Crystal record: Cu2Sn2O3 (R-3m)

This crystal was built from Na2Sn2O3 (R-3m; itself made from K2Sn2O3 by substitution) by replacing Na by Cu.

We optimised the atoms and lattice with plane-wave PBEsol in VASP, keeping the symmetry. For comparison we relaxed it with the machine-learned potential MACE-MPA-0.

Computing times, on virtual CPUs of a shared server
Method | k-points | One run
PBEsol (VASP) | 5×5×5 | 75 s on 1 CPU
MACE-MPA-0 | n/a | under 1 s on 1 CPU
One run is the wall time to compute the 7-atom cell from scratch, at fixed geometry with those k-points, plus any analysis of its bands, orbitals and charges, which differs between methods.

A machine-learned potential finds that this structure, once disturbed, distorts and gains at least 233 meV per atom.

Band gap (eV): PBEsol gives 0.39
Formation energy (eV/atom): PBEsol gives −0.608, MACE-MPA-0 gives −0.639
Volume per atom (Å³): PBEsol gives 14.94, MACE-MPA-0 gives 15.83
Harmonic-mean electron mass (m_e): PBEsol gives 0.183
Highest TO phonon at Γ (cm⁻¹): PBEsol gives 725, MACE-MPA-0 gives 653

In PBEsol the gap is direct; the valence edge is mainly Cu d and O p.

At 0 K, PBEsol finds it unstable, with imaginary vibration at the zone centre (down to 214i cm⁻¹).

The crystal is trigonal (R-3m). Its primitive cell in POSCAR format:
Cu2Sn2O3
1.0
2.9081 1.679 3.569
-2.9081 1.679 3.569
0 -3.358 3.569
O Cu Sn
3 2 2
Direct
0 0.5 0
0 0 0.5
0.5 0 0
0.5 0.5 0.5
0 0 0
0.2717 0.2717 0.2717
0.7283 0.7283 0.7283